Relaxed structures: ScInO3

In ScInO3, a fraction x of the In atoms was replaced by Ga. Every composition used one cell of 10 atoms with 2 of these sites, and the atoms and the lattice relaxed.

ScInO3 (R-3), relaxed in AM05 (SIESTA):
{"group": "R-3", "cell": {"a": 5.479, "c": 15.369}, "sites": [["In", "3a", 0, 0, 0], ["In", "3b", 0, 0, 0.5], ["O", "18f", 0.0031, 0.7037, 0.5961], ["Sc", "6c", 0, 0, 0.3037]]}

Sc2InGaO6 (R-3), relaxed in PBEsol (VASP):
{"group": "R-3", "cell": {"a": 5.281, "c": 14.999}, "sites": [["Ga", "3a", 0, 0, 0], ["In", "3b", 0, 0, 0.5], ["O", "18f", 0.0118, 0.3764, 0.2636], ["Sc", "6c", 0, 0, 0.3005]]}

Sc2InGaO6 (R-3), relaxed in r2SCAN (VASP):
{"group": "R-3", "cell": {"a": 5.295, "c": 14.997}, "sites": [["Ga", "3a", 0, 0, 0], ["In", "3b", 0, 0, 0.5], ["O", "18f", 0.0108, 0.634, 0.2634], ["Sc", "6c", 0, 0, 0.3001]]}

Sc2InGaO6 (R-3), relaxed in AM05 (SIESTA):
{"group": "R-3", "cell": {"a": 5.3, "c": 15.169}, "sites": [["Ga", "3a", 0, 0, 0], ["In", "3b", 0, 0, 0.5], ["O", "18f", 0.0134, 0.3756, 0.2643], ["Sc", "6c", 0, 0, 0.3012]]}

ScGaO3 (R-3), relaxed in r2SCAN (VASP):
{"group": "R-3", "cell": {"a": 5.245, "c": 13.592}, "sites": [["Ga", "3a", 0, 0, 0], ["Ga", "3b", 0, 0, 0.5], ["O", "18f", 0.018, 0.6275, 0.2572], ["Sc", "6c", 0, 0, 0.2887]]}
